Relaxed structures: BiSbSe4

In BiSbSe4, every Bi atom was replaced by P or As. Each began in the structure of BiSbSe4, and the atoms and the lattice relaxed within its symmetry.

BiSbSe4 (P-1), relaxed in HSE06+D3 (VASP):
{"group": "P-1", "cell": {"a": 5.995, "b": 8.148, "c": 8.405, "alpha": 104.21, "beta": 104.29, "gamma": 110.06}, "sites": [["Bi", "2i", 0.1268, 0.1141, 0.3292], ["Sb", "2i", 0.1086, 0.6092, 0.3234], ["Se", "2i", 0.1431, 0.2759, 0.9246], ["Se", "2i", 0.1465, 0.7631, 0.9262], ["Se", "2i", 0.2995, 0.4794, 0.6047], ["Se", "2i", 0.2997, 0.9714, 0.5998]]}

SbPSe4 (P-1), relaxed in rev-vdW-DF2 (VASP):
{"group": "P-1", "cell": {"a": 5.753, "b": 8.073, "c": 8.088, "alpha": 103.39, "beta": 105.76, "gamma": 107.77}, "sites": [["P", "2i", 0.0417, 0.0873, 0.2908], ["Sb", "2i", 0.1552, 0.628, 0.3604], ["Se", "2i", 0.1287, 0.7774, 0.9231], ["Se", "2i", 0.1724, 0.2258, 0.9189], ["Se", "2i", 0.3072, 0.4771, 0.6147], ["Se", "2i", 0.3148, 0.9695, 0.6249]]}

SbPSe4 (P-1), relaxed in r2SCAN+D3(BJ) (VASP):
{"group": "P-1", "cell": {"a": 5.799, "b": 8.065, "c": 8.156, "alpha": 102.75, "beta": 106.39, "gamma": 105.36}, "sites": [["P", "2i", 0.0183, 0.2707, 0.0806], ["Sb", "2i", 0.1571, 0.3748, 0.6353], ["Se", "2i", 0.1213, 0.9325, 0.7732], ["Se", "2i", 0.181, 0.9211, 0.2179], ["Se", "2i", 0.2979, 0.6124, 0.4729], ["Se", "2i", 0.3135, 0.6284, 0.9577]]}

SbAsSe4 (P-1), relaxed in rev-vdW-DF2 (VASP):
{"group": "P-1", "cell": {"a": 5.827, "b": 7.953, "c": 8.208, "alpha": 103.91, "beta": 105.73, "gamma": 109.43}, "sites": [["As", "2i", 0.0831, 0.1022, 0.3206], ["Sb", "2i", 0.1347, 0.6154, 0.3369], ["Se", "2i", 0.1467, 0.7823, 0.9239], ["Se", "2i", 0.1575, 0.2508, 0.9241], ["Se", "2i", 0.3064, 0.4752, 0.6078], ["Se", "2i", 0.3104, 0.9803, 0.6125]]}

SbAsSe4 (P-1), relaxed in r2SCAN+D3(BJ) (VASP):
{"group": "P-1", "cell": {"a": 5.85, "b": 8.079, "c": 8.165, "alpha": 103.59, "beta": 105.14, "gamma": 108.28}, "sites": [["As", "2i", 0.0542, 0.0907, 0.2944], ["Sb", "2i", 0.1465, 0.626, 0.3589], ["Se", "2i", 0.1315, 0.7759, 0.9284], ["Se", "2i", 0.1649, 0.2383, 0.921], ["Se", "2i", 0.2984, 0.4772, 0.6083], ["Se", "2i", 0.3082, 0.9667, 0.6147]]}
